Computed properties of Ni3Au (C2/m)

Ni3Au was derived from Ni3Cu (C2/m) by replacing Cu by Au.

How was it computed?
PBEsol: plane-wave DFT (VASP), gave the structure
MACE-MPA-0: machine-learned potential, relaxed for itself
r2SCAN: meta-GGA DFT (VASP), at the PBEsol geometry
TM: meta-GGA DFT (VASP), at the PBEsol geometry

Computing times, on virtual CPUs of a shared Intel Xeon server
Method | k-points | One run
PBEsol (VASP) | 15×15×9 | not given
r2SCAN (VASP) | 15×15×9 | not given
TM (VASP) | 15×15×9 | not given
MACE-MPA-0 | n/a | under 1 s on 1 CPU
PBEsol+DMFT (w2dynamics) | 14×14×8 | 15 min on 8 CPUs
One run is the wall time to compute the 4-atom cell from scratch, at fixed geometry with those k-points, plus any analysis of its bands, orbitals and charges, which differs between methods. DMFT's k-points and times are for primitive cells, which can have fewer atoms, and one run covers its bands and all the iterations of its loop.

TM is Tao and Mo's meta-GGA, which comes from an expansion of the density matrix. The density of states is a broadened average over interpolated bands, and can be 20% or more from the value at the Fermi level itself. Bulk Ni3Au (Ni3Au) was computed with parallel spins. At its relaxed geometry under PBEsol, one antiparallel start ends about 30 meV per magnetic atom higher, and no other order was tried.

Where are the atoms?
{"space_group": "C2/m (No. 12)", "abc_angstrom": [8.43, 2.646, 4.45], "angles": [90, 101.46, 90], "sites": [["Ni", "2a", 0, 0, 0], ["Ni", "4i", 0.7436, 0, 0.2284], ["Au", "2d", 0, 0.5, 0.5]]}

What does the calculation predict?
Property | Method and value
Formation energy (eV/atom) | PBEsol gives 0.113, MACE-MPA-0 gives 0.128
Spin moment per atom (μB) | PBEsol gives 0.40, r2SCAN gives 0.51, TM gives 0.45
Volume per atom (Å³) | PBEsol gives 12.16, MACE-MPA-0 gives 12.76
Bulk modulus (GPa) | MACE-MPA-0 gives 166
Density of states within 0.4 eV of E_F (states/eV per atom) | PBEsol gives 1.47, r2SCAN gives 1.10, TM gives 1.24

It has no band gap in PBEsol, and the states at the Fermi level are mainly Ni d. Dynamical mean-field theory (PBEsol+DMFT in w2dynamics; U = 8.5 eV and J = 0.93 eV on Ni d) describes the paramagnet at 600 K. Such results depend on U and J. The paramagnet is a Fermi liquid. It has a mass enhancement of 2.6 and no large unscreened d moment.

What is known of its stability?
At 0 K, MACE-MPA-0 finds no imaginary vibration in a supercell of 32 atoms. In PBEsol it is unstable against its elements.